Relaxed structures: La8AsP3Te4

One point defect at a time was put into La8AsP3Te4: As-on-Te antisite (site 2 of 2); La vacancy (next to 3 P and 3 Te); P interstitial. The perfect cell has 32 atoms. Its lattice was held, and the atoms relaxed.

La8AsP3Te4 (R-3m), relaxed in r2SCAN:
{"group": "R-3m", "cell": {"a": 8.791, "c": 22.353}, "sites": [["As", "3a", 0, 0, 0], ["La", "6c", 0, 0, 0.2612], ["La", "18h", 0.0042, 0.5021, 0.2605], ["P", "9e", 0, 0.5, 0], ["Te", "3b", 0, 0, 0.5], ["Te", "9d", 0, 0.5, 0.5]]}

La8AsP3Te4 (R-3m), relaxed in PBEsol:
{"group": "R-3m", "cell": {"a": 8.654, "c": 22.03}, "sites": [["As", "3a", 0, 0, 0], ["La", "6c", 0, 0, 0.2608], ["La", "18h", 0.0042, 0.5021, 0.26], ["P", "9e", 0, 0.5, 0], ["Te", "3b", 0, 0, 0.5], ["Te", "9d", 0, 0.5, 0.5]]}

A neutral As-on-Te antisite (site 2 of 2) in La8AsP3Te4 (R-3m), 32-atom cell, relaxed in r2SCAN:
{"group": "C2/m", "cell": {"a": 15.227, "b": 8.791, "c": 15.742, "beta": 108.81}, "sites": [["As", "2a", 0, 0, 0], ["As", "4i", 0.2498, 0, 0.2491], ["La", "4i", 0.1155, 0, 0.8656], ["La", "4i", 0.1176, 0, 0.3588], ["La", "4i", 0.1181, 0.5, 0.8603], ["La", "4i", 0.1199, 0.5, 0.3561], ["La", "8j", 0.1237, 0.2428, 0.1333], ["La", "8j", 0.1304, 0.2453, 0.6427], ["P", "4i", 0.2486, 0.5, 0.2458], ["P", "8j", 0.0003, 0.25, 0.7511], ["Te", "2b", 0, 0.5, 0], ["Te", "2c", 0, 0, 0.5], ["Te", "2d", 0, 0.5, 0.5], ["Te", "4e", 0.25, 0.25, 0], ["Te", "4f", 0.25, 0.25, 0.5]]}

A neutral As-on-Te antisite (site 2 of 2) in La8AsP3Te4 (R-3m), 32-atom cell, relaxed in PBEsol:
{"group": "C2/m", "cell": {"a": 14.988, "b": 8.654, "c": 15.513, "beta": 108.79}, "sites": [["As", "2d", 0, 0.5, 0.5], ["As", "4i", 0.2498, 0.5, 0.7492], ["La", "4i", 0.116, 0.5, 0.3657], ["La", "4i", 0.1179, 0.5, 0.8596], ["La", "4i", 0.1183, 0, 0.3609], ["La", "4i", 0.12, 0, 0.8569], ["La", "8j", 0.1239, 0.2564, 0.6331], ["La", "8j", 0.1301, 0.2547, 0.1419], ["P", "4i", 0.2485, 0, 0.7455], ["P", "8j", 0.0003, 0.25, 0.251], ["Te", "2a", 0, 0, 0], ["Te", "2b", 0, 0.5, 0], ["Te", "2c", 0, 0, 0.5], ["Te", "4e", 0.25, 0.25, 0], ["Te", "4f", 0.25, 0.25, 0.5]]}

A neutral La vacancy (next to 3 P and 3 Te) in La8AsP3Te4 (R-3m), 32-atom cell, relaxed in r2SCAN:
{"group": "R3m", "cell": {"a": 8.791, "c": 44.705}, "sites": [["As", "3a", 0, 0, 0.4991], ["As", "3a", 0, 0, 0.9996], ["La", "3a", 0, 0, 0.3709], ["La", "3a", 0, 0, 0.6312], ["La", "3a", 0, 0, 0.8712], ["La", "9b", 0.0005, 0.5002, 0.3707], ["La", "9b", 0.0098, 0.5049, 0.8678], ["La", "9b", 0.1688, 0.3376, 0.9633], ["La", "9b", 0.1696, 0.3392, 0.4626], ["P", "9b", 0.0007, 0.5003, 0.0001], ["P", "9b", 0.0157, 0.5078, 0.5015], ["Te", "3a", 0, 0, 0.2493], ["Te", "3a", 0, 0, 0.7495], ["Te", "9b", 0.0035, 0.5018, 0.7501], ["Te", "9b", 0.0064, 0.5032, 0.2501]]}

A neutral La vacancy (next to 3 P and 3 Te) in La8AsP3Te4 (R-3m), 32-atom cell, relaxed in PBEsol:
{"group": "R3m", "cell": {"a": 8.654, "c": 44.061}, "sites": [["As", "3a", 0, 0, 0.0004], ["As", "3a", 0, 0, 0.5009], ["La", "3a", 0, 0, 0.1288], ["La", "3a", 0, 0, 0.369], ["La", "3a", 0, 0, 0.6287], ["La", "9b", 0.0044, 0.5022, 0.3703], ["La", "9b", 0.0058, 0.5029, 0.871], ["La", "9b", 0.1671, 0.3342, 0.9626], ["La", "9b", 0.1713, 0.3426, 0.4652], ["P", "9b", 0.1673, 0.3346, 0.3332], ["P", "9b", 0.174, 0.3479, 0.832], ["Te", "3a", 0, 0, 0.2505], ["Te", "3a", 0, 0, 0.7507], ["Te", "9b", 0.1699, 0.3398, 0.5829], ["Te", "9b", 0.1699, 0.3398, 0.0834]]}

A neutral P interstitial in La8AsP3Te4 (R-3m), 32-atom cell, relaxed in r2SCAN:
33
Lattice="4.3956 7.6135 0 4.3956 -7.6135 0 -4.3956 2.5378 -14.9017" pbc="T T T"
La -0.112 -2.454 -13.386
La -2.227 1.28 -13.314
La 2.122 1.269 -13.306
La -0.066 5.089 -13.327
Te 1.891 -3.644 -11.313
Te 2.114 3.848 -11.251
Te -0.085 0.029 -11.244
Te 4.342 0.019 -11.203
La -0.477 2.756 -9.391
La 2.182 6.365 -9.135
La 2.131 -1.094 -9.035
La 4.228 2.476 -9.018
P 1.534 1.666 -8.174
As 4.362 -2.531 -7.485
P 6.56 1.275 -7.485
P 4.362 5.082 -7.485
P 2.795 0.885 -6.795
La 0.101 0.074 -5.951
La 2.197 3.644 -5.934
La 2.146 -3.814 -5.835
La 4.806 -0.206 -5.579
Te -0.013 2.532 -3.767
Te 2.215 -1.297 -3.719
Te 4.413 2.522 -3.726
Te 2.438 6.195 -3.657
La 2.206 1.281 -1.664
La 6.555 1.27 -1.655
La 4.395 -2.539 -1.642
La 4.441 5.004 -1.584
P 6.56 -3.8 -0.034
P 4.362 0.006 -0.034
As 8.758 0.006 -0.034
P 6.56 3.813 -0.034

A neutral P interstitial in La8AsP3Te4 (R-3m), 32-atom cell, relaxed in PBEsol:
33
Lattice="4.3268 7.4942 0 4.3268 -7.4942 0 -4.3268 2.4981 -14.6868" pbc="T T T"
La -0.117 -2.41 -13.194
La 2.089 1.249 -13.105
La -2.19 1.262 -13.109
La -0.065 5.007 -13.122
Te 1.837 -3.574 -11.155
Te -0.076 0.028 -11.075
Te 2.085 3.781 -11.08
Te 4.274 0.018 -11.043
La -0.485 2.722 -9.281
La 2.148 6.267 -9.01
La 2.095 -1.075 -8.914
La 4.159 2.438 -8.895
P 1.477 1.656 -8.036
As 4.294 -2.492 -7.377
P 6.457 1.255 -7.377
P 4.294 5.002 -7.377
P 2.783 0.855 -6.718
La 0.102 0.072 -5.859
La 2.166 3.585 -5.84
La 2.113 -3.756 -5.744
La 4.746 -0.211 -5.472
Te 2.176 -1.271 -3.674
Te -0.013 2.493 -3.711
Te 4.337 2.483 -3.678
Te 2.424 6.084 -3.598
La 4.326 -2.496 -1.631
La 6.451 1.249 -1.645
La 2.172 1.261 -1.649
La 4.378 4.921 -1.56
P 6.457 -3.741 -0.033
P 4.294 0.006 -0.033
As 8.621 0.006 -0.033
P 6.457 3.753 -0.033
